Relaxed structures: La5CSe4

One point defect at a time was put into La5CSe4: La interstitial; H interstitial. The perfect cell has 40 atoms. Its lattice was held, and the atoms relaxed.

A neutral La interstitial in La5CSe4 (I4), 40-atom cell, relaxed in r2SCAN:
41
Lattice="-9.4781 0 6.0548 -9.4781 0 -6.0548 0 -9.4781 -6.0548" pbc="T T T"
La -9.456 -9.433 -11.927
La -10.436 -6.219 -9.131
La -6.868 -8.548 -8.968
La -10.5 -8.917 -7.938
Se -6.556 -8.58 -5.898
Se -16.031 -8.541 -5.912
La -13.351 -7.157 -5.894
La -3.838 -7.215 -5.881
Se -10.317 -6.57 -5.943
La -7.259 -5.603 -5.905
La -11.719 -3.832 -5.921
Se -8.628 -2.885 -5.912
C -14.236 -4.728 -5.837
C -4.782 -4.694 -5.79
C -8.928 -0.205 -3.459
La -14.211 -4.658 -2.954
La -4.726 -4.733 -3.02
La -12.539 -1.217 -3.045
Se -3.761 -7.628 -2.855
Se -13.329 -7.502 -2.869
La -10.324 -6.828 -2.869
Se -7.584 -5.578 -2.882
Se -17.045 -5.545 -2.892
Se -11.305 -3.918 -2.91
Se -1.992 -3.568 -2.883
La -8.603 -2.549 -2.909
Se -5.612 -1.837 -2.862
C -9.482 -9.392 -2.805
La -6.815 -8.533 -2.84
Se -15.318 -1.885 -2.84
Se -10.317 -6.518 0.068
La -7.241 -5.533 0.129
La -11.671 -3.78 0.124
La -15.074 -2.195 0.146
Se -12.367 -0.798 0.137
Se -2.894 -0.816 0.097
Se -8.612 -2.847 0.151
La -5.622 -2.157 0.189
La -9.353 -0.018 0.844
La -8.661 -2.575 3.218
La -12.118 -0.745 3.197

A neutral La interstitial in La5CSe4 (I4), 40-atom cell, relaxed in PBEsol:
41
Lattice="-9.3436 0 5.9679 -9.3436 0 -5.9679 0 -9.3436 -5.9679" pbc="T T T"
La -9.33 -9.297 -11.792
La -10.276 -6.136 -8.997
La -6.755 -8.413 -8.832
La -10.329 -8.793 -7.795
Se -10.157 -6.467 -5.863
Se -6.464 -8.466 -5.807
Se -15.799 -8.432 -5.818
La -13.145 -7.079 -5.808
La -3.779 -7.133 -5.807
La -7.175 -5.533 -5.821
La -11.526 -3.766 -5.847
Se -8.513 -2.845 -5.822
C -14.028 -4.65 -5.724
C -4.703 -4.629 -5.682
C -8.816 -0.2 -3.421
La -4.667 -4.661 -2.977
La -12.355 -1.183 -3.005
La -14.012 -4.601 -2.937
Se -11.147 -3.856 -2.875
Se -1.969 -3.522 -2.856
La -8.468 -2.535 -2.865
La -6.702 -8.407 -2.79
Se -3.691 -7.522 -2.818
Se -13.148 -7.399 -2.831
La -10.188 -6.718 -2.833
Se -16.802 -5.46 -2.85
Se -7.485 -5.498 -2.841
Se -15.094 -1.862 -2.808
Se -5.532 -1.803 -2.827
C -9.332 -9.266 -2.722
Se -10.173 -6.417 0.066
La -7.163 -5.471 0.129
La -11.496 -3.713 0.113
La -14.879 -2.142 0.147
Se -12.199 -0.782 0.12
Se -2.866 -0.801 0.089
Se -8.508 -2.81 0.151
La -5.564 -2.111 0.173
La -9.223 -0.016 0.854
La -11.965 -0.738 3.145
La -8.536 -2.557 3.176

A neutral H interstitial in La5CSe4 (I4), 40-atom cell, relaxed in r2SCAN:
41
Lattice="-9.4781 0 6.0548 -9.4781 0 -6.0548 0 -9.4781 -6.0548" pbc="T T T"
H -10.048 -9.197 -9.609
La -6.851 -8.588 -8.883
La -10.371 -6.842 -8.873
Se -16.069 -8.612 -5.873
Se -6.591 -8.614 -5.878
La -13.341 -7.283 -5.864
La -3.86 -7.287 -5.862
Se -10.333 -6.603 -5.868
La -7.258 -5.609 -5.861
La -11.669 -3.88 -5.864
Se -8.593 -2.883 -5.871
C -14.205 -4.749 -5.739
C -4.725 -4.748 -5.738
La -14.202 -4.748 -2.954
La -6.897 -8.611 -2.851
La -4.722 -4.748 -2.95
Se -13.315 -7.621 -2.846
Se -3.851 -7.628 -2.841
La -10.338 -6.922 -2.844
Se -17.084 -5.622 -2.844
Se -7.598 -5.632 -2.847
Se -11.321 -3.87 -2.843
Se -1.848 -3.859 -2.843
La -8.566 -2.621 -2.825
Se -15.088 -1.874 -2.844
Se -5.601 -1.866 -2.846
La -12.107 -0.913 -2.818
C -9.434 -0.019 -2.624
La -9.473 -0.002 0.068
Se -10.33 -6.613 0.188
La -7.261 -5.604 0.188
La -11.667 -3.887 0.194
Se -8.596 -2.879 0.18
La -15.066 -2.212 0.191
La -5.589 -2.206 0.19
Se -12.343 -0.881 0.187
Se -2.857 -0.88 0.189
La -8.587 -2.571 3.205
La -12.031 -0.884 3.213
C -9.459 -0.006 3.371
La -9.459 -0.01 5.976

A neutral H interstitial in La5CSe4 (I4), 40-atom cell, relaxed in PBEsol:
41
Lattice="-9.3436 0 5.9679 -9.3436 0 -5.9679 0 -9.3436 -5.9679" pbc="T T T"
H -9.932 -9.061 -9.492
La -6.745 -8.46 -8.759
La -10.227 -6.741 -8.749
Se -15.832 -8.499 -5.792
Se -6.489 -8.5 -5.795
La -13.139 -7.199 -5.778
La -3.792 -7.203 -5.777
Se -10.178 -6.503 -5.786
La -7.173 -5.542 -5.778
La -11.483 -3.812 -5.78
Se -8.478 -2.85 -5.79
C -14.001 -4.681 -5.627
C -4.657 -4.681 -5.626
La -14 -4.681 -2.923
La -4.656 -4.679 -2.919
La -6.786 -8.482 -2.811
Se -13.132 -7.517 -2.805
Se -3.802 -7.523 -2.8
La -10.197 -6.812 -2.804
Se -16.845 -5.534 -2.803
Se -7.493 -5.545 -2.806
Se -11.156 -3.824 -2.803
Se -1.818 -3.81 -2.803
La -8.439 -2.592 -2.788
Se -14.867 -1.844 -2.803
Se -5.514 -1.834 -2.806
La -11.939 -0.906 -2.78
C -9.312 -0.013 -2.582
La -9.336 -0.003 0.077
Se -10.174 -6.513 0.183
La -7.176 -5.539 0.185
La -11.482 -3.819 0.191
Se -8.481 -2.847 0.175
La -14.865 -2.161 0.189
La -5.522 -2.156 0.187
Se -12.173 -0.861 0.183
Se -2.822 -0.86 0.184
La -8.457 -2.547 3.158
La -11.871 -0.878 3.166
C -9.325 -0.006 3.315
La -9.323 -0.011 5.905
